Computed properties of Ba2CoGe (R3m)

This crystal was modelled from Sr2IrGe (R3m) by replacing Ir by Co, then replacing Sr by Ba.

Structure relaxed by r2SCAN in our DFT code. Also run on that structure: the hybrid HSE06 (our DFT code). Relaxed separately: PBEsol (our DFT code) and the machine-learned potential PET-OMat-S.

Computing times, on virtual CPUs of a shared AMD EPYC server
Method | k-points | One run
r2SCAN (our DFT code) | 10×10×10 | 1.8 min on 1 CPU
r2SCAN (VASP) | 10×10×10 | not given
PBEsol (our DFT code) | 10×10×10 | 57 s on 1 CPU
r2SCAN (our DFT code, second run) | 10×10×10 | 82 s on 1 CPU
HSE06 (our DFT code) | 10×10×10 | 2.9 min on 12 CPUs
PET-OMat-S | n/a | under 1 s on 1 CPU
PBEsol+DMFT (w2dynamics) | 10×10×10 | not given
One run is the wall time to compute the 4-atom cell from scratch, at fixed geometry with those k-points, plus any analysis of its bands, orbitals and charges, which differs between methods. DMFT's k-points and times are for primitive cells, which can have fewer atoms, and one run covers its bands and all the iterations of its loop.

The properties listed below are for a state with no moment on Co. Bulk Ba2CoGe (Ba2CoGe) was computed without spin, since parallel spins gain little or nothing in it. At its relaxed geometry under PBEsol, an antiparallel start keeps its moments and ends about 10 meV per magnetic atom lower, which may be the k-mesh's error, so whether it is magnetic is left open. HSE06 tends to make a metal's bands too wide and its moments too large, so a GGA is often nearer to measurement. The density of states is a broadened average over interpolated bands, and can be 20% or more from the value at the Fermi level itself.

The crystal is trigonal (R3m). Its primitive cell in extended XYZ format, in Å:
4
Lattice="0 -3.6749 -2.1217 0 3.6749 -2.1217 8.9933 1.225 2.1217" pbc="T T T"
Ge 6.732 0 0
Ba 8.919 1.225 -2.122
Ba 4.546 1.225 -2.122
Co 6.734 2.45 0

At 0 K, PET-OMat-S finds almost no stiffness against one strain.

Formation energy (eV/atom): r2SCAN gives −0.158, PBEsol gives −0.240, PET-OMat-S gives −0.192
Volume per atom (Å³): r2SCAN gives 35.06, PBEsol gives 33.17, PET-OMat-S gives 35.81
Density of states within 0.4 eV of E_F (states/eV per atom): r2SCAN gives 1.11, HSE06 gives 0.89, PBEsol gives 1.12

It has no band gap in r2SCAN. It has none in HSE06 either. Dynamical mean-field theory (PBEsol+DMFT in w2dynamics; U = 7.3 eV and J = 0.88 eV on Co d) describes the paramagnet at 600 K. Such results depend on U and J. The paramagnet is a Fermi liquid. It has a mass enhancement of 1.4 and no large unscreened d moment.